Relaxed structures: Fe3Ga

The amount of Hg in Fe3Ga was varied, by putting it in place of one Ga atom in cells of 32 and 16 atoms. In each cell the atoms and the lattice relaxed.

Hg substituting for Ga in Fe3Ga (Fm-3m), 12.5% Hg, spin-polarized, relaxed in PBEsol:
{"group": "Fm-3m", "cell": {"a": 11.407}, "sites": [["Fe", "8c", 0.25, 0.25, 0.25], ["Fe", "24e", 0, 0, 0.2492], ["Fe", "32f", 0.1253, 0.1253, 0.1253], ["Fe", "32f", 0.1294, 0.1294, 0.3706], ["Ga", "4a", 0, 0, 0], ["Ga", "24d", 0, 0.25, 0.25], ["Hg", "4b", 0, 0, 0.5]]}

Hg substituting for Ga in Fe3Ga (Fm-3m), 12.5% Hg, spin-polarized, relaxed in r2SCAN (doubtful):
{"group": "Fm-3m", "cell": {"a": 11.668}, "sites": [["Fe", "8c", 0.25, 0.25, 0.25], ["Fe", "24e", 0, 0, 0.2489], ["Fe", "32f", 0.1249, 0.1249, 0.1249], ["Fe", "32f", 0.1285, 0.1285, 0.3715], ["Ga", "4a", 0, 0, 0], ["Ga", "24d", 0, 0.25, 0.25], ["Hg", "4b", 0, 0, 0.5]]}

Hg substituting for Ga in Fe3Ga (Fm-3m), 25% Hg, spin-polarized, relaxed in PBEsol:
{"group": "Pm-3m", "cell": {"a": 5.741}, "sites": [["Fe", "1a", 0, 0, 0], ["Fe", "3c", 0, 0.5, 0.5], ["Fe", "8g", 0.241, 0.241, 0.241], ["Ga", "3d", 0, 0, 0.5], ["Hg", "1b", 0.5, 0.5, 0.5]]}

Hg substituting for Ga in Fe3Ga (Fm-3m), 25% Hg, spin-polarized, relaxed in r2SCAN (doubtful):
{"group": "Pm-3m", "cell": {"a": 5.874}, "sites": [["Fe", "1a", 0, 0, 0], ["Fe", "3c", 0, 0.5, 0.5], ["Fe", "8g", 0.2433, 0.2433, 0.2433], ["Ga", "3d", 0, 0, 0.5], ["Hg", "1b", 0.5, 0.5, 0.5]]}

Hg substituting for Ga in Fe3Ga (Fm-3m), 25% Hg, spin-polarized, relaxed in HISS (doubtful):
{"group": "Pm-3m", "cell": {"a": 6.02}, "sites": [["Fe", "1a", 0, 0, 0], ["Fe", "3c", 0, 0.5, 0.5], ["Fe", "8g", 0.2443, 0.2443, 0.2443], ["Ga", "3d", 0, 0, 0.5], ["Hg", "1b", 0.5, 0.5, 0.5]]}

Hg substituting for Ga in Fe3Ga (Fm-3m), 25% Hg, spin-polarized, relaxed in HSE06 (doubtful):
{"group": "Pm-3m", "cell": {"a": 5.964}, "sites": [["Fe", "1a", 0, 0, 0], ["Fe", "3c", 0, 0.5, 0.5], ["Fe", "8g", 0.2446, 0.2446, 0.2446], ["Ga", "3d", 0, 0, 0.5], ["Hg", "1b", 0.5, 0.5, 0.5]]}
